Relaxed structures: In7AlP2As6

The amount of Ge in In7AlP2As6 was varied, by putting it in place of one As atom (site 6 of 6) in cells of 32 and 16 atoms. In each cell the atoms and the lattice relaxed.

Ge substituting for As (site 6 of 6) in In7AlP2As6 (Pm), 8.33% Ge, relaxed in PBE (VASP):
32
Lattice="0 -8.5147 0 8.5848 0 0.0026 0.0035 4.2574 12.2457" pbc="T T T"
In 0.053 -6.386 1.516
In 4.228 -6.386 1.545
In 0.074 -2.129 1.522
In 4.212 -2.129 1.543
Ge 6.445 -6.386 2.989
As 6.45 -2.129 3.04
P 2.124 -6.386 3.069
P 2.129 -2.129 3.084
In 2.102 -4.265 4.551
In 2.102 0.008 4.551
In 6.501 -4.305 4.656
In 6.501 0.048 4.656
P 0.045 -4.245 6.136
As 4.265 -4.241 6.12
P 0.045 -0.012 6.136
As 4.265 -0.017 6.12
In 0.064 -2.129 7.639
In 0.058 2.129 7.61
In 4.235 -2.129 7.729
In 4.239 2.129 7.687
As 6.458 2.129 9.143
As 6.462 -2.129 9.166
As 2.128 2.129 9.324
As 2.126 -2.129 9.366
Al 2.143 -4.273 10.706
In 6.446 -4.266 10.737
Al 2.143 0.015 10.706
In 6.446 0.009 10.737
As 0.126 -4.262 12.165
As 4.17 -4.259 12.169
As 0.126 0.004 12.165
As 4.17 0.002 12.169

Ge substituting for As (site 6 of 6) in In7AlP2As6 (Pm), 16.7% Ge, relaxed in PBE (VASP):
16
Lattice="0 -4.2592 0 -8.591 0 -0.0108 -0.0153 0 -12.2457" pbc="T T T"
In -8.548 -2.13 -10.739
In -4.373 -2.13 -10.712
P -6.477 -2.13 -9.187
Ge -2.157 -2.13 -9.247
In -6.495 0 -7.707
In -2.083 0 -7.593
P -8.549 0 -6.111
As -4.331 0 -6.129
In -8.535 -2.13 -4.626
In -4.358 -2.13 -4.544
As -2.135 -2.13 -3.092
As -6.471 -2.13 -2.904
Al -6.45 0 -1.547
In -2.152 0 -1.511
As -8.473 0 -0.094
As -4.429 0 -0.084
